Relaxed structures: B2NP

Films of B2NP with (11-20) faces were cut to different thicknesses. Each has the bulk's composition, and bare surfaces. Indices refer to the conventional cell of the ordered crystal (R3m). The in-plane lattice was held at the bulk's, and all atoms relaxed.

The (11-20) surface of B2NP (R3m), 4.3 Å film, relaxed in r2SCAN (VASP):
12
Lattice="5.0893 -0.008 0 -1.6538 4.7571 0 0 0 15.8933" pbc="T T F"
P 4.244 0.547 6.142
B -0.529 2.362 6.662
N 0.727 3.083 6.692
B 0.886 4.56 6.865
B 0.084 0.169 7.947
N 1.626 0.616 7.947
B 1.518 2.398 7.947
P 3.324 3.024 7.947
B 0.886 4.56 9.029
B -0.529 2.362 9.232
N 0.727 3.083 9.201
P 4.244 0.547 9.751

The (11-20) surface of B2NP (R3m), 8.7 Å film, relaxed in r2SCAN (VASP):
24
Lattice="5.0893 -0.008 0 -1.6538 4.7571 0 0 0 20.2332" pbc="T T F"
P 4.243 0.524 6.063
B -0.503 2.308 6.673
N 0.759 3.057 6.882
B 0.902 4.56 6.983
B 0.124 0.11 7.789
P 3.382 2.999 7.884
N 1.641 0.598 7.976
B 1.567 2.359 8.016
P 4.232 0.619 9.332
B -0.678 2.479 9.409
B 0.715 4.74 9.448
N 0.825 2.959 9.473
B 0.149 0.101 10.825
N 1.652 0.58 10.761
B 1.541 2.361 10.785
P 3.405 2.998 10.901
B 0.74 4.737 12.217
P 4.209 0.62 12.349
N 0.814 2.976 12.257
B -0.703 2.488 12.444
B 1.729 2.182 13.25
N 1.586 0.678 13.351
B -1.33 4.687 13.56
P 3.417 2.903 14.17
